Mn2FePtNi4 (Pmm2)

This crystal was modelled from Mn2CoPtNi4 (Pmm2; itself made from MnNi3 by substitution) by replacing Co by Fe.

VASP relaxed the cell in PBEsol, with PBE PAW potentials (Mn_pv, Fe, Ni, Pt), a 500 eV cutoff, Gaussian smearing of 0.1 eV. That geometry also served for r2SCAN (VASP). A copy was also relaxed with the machine-learned potential PET-OMat-S.

Computing times, on virtual CPUs of a shared server
Method | k-points | One run
PBEsol (VASP) | 10×10×5 | 3.2 min on 6 CPUs
r2SCAN (VASP) | 10×10×5 | 7.6 min on 8 CPUs
PET-OMat-S | n/a | under 1 s on 1 CPU
One run is the wall time to compute the 8-atom cell from scratch, at fixed geometry with those k-points, plus any analysis of its bands, orbitals and charges, which differs between methods.

The density of states is a broadened average over interpolated bands, and can be 20% or more from the value at the Fermi level itself. The formation energy's elemental references include antiferromagnetic fcc Mn. The spins were started parallel, and another order may lie lower.

The crystal is orthorhombic (Pmm2). Its primitive cell in fractional coordinates:
a, b, c = 3.581, 3.574, 7.156 Å; α, β, γ = 90°, 90°, 90°
Mn 0 0 0.0103
Mn 0 0 0.491
Fe 0.5 0.5 0.4892
Ni 0.5 0.5 0.0092
Ni 0.5 0 0.2508
Ni 0 0.5 0.2508
Ni 0.5 0 0.7498
Pt 0 0.5 0.7489

At 0 K, PET-OMat-S finds no imaginary vibration in a supercell of 32 atoms.

Property | PBEsol | PET-OMat-S | r2SCAN
Formation energy (eV/atom) | −0.084 | −0.138 | n/a
Spin moment per atom (μB) | 1.25 | n/a | 1.64
Volume per atom (Å³) | 11.45 | 12.02 | n/a
Bulk modulus (GPa) | n/a | 132 | n/a
Density of states at E_F (states/eV per atom) | 1.19 | n/a | 0.59

It has no band gap in PBEsol, and the states at the Fermi level are mainly Ni d and Mn d.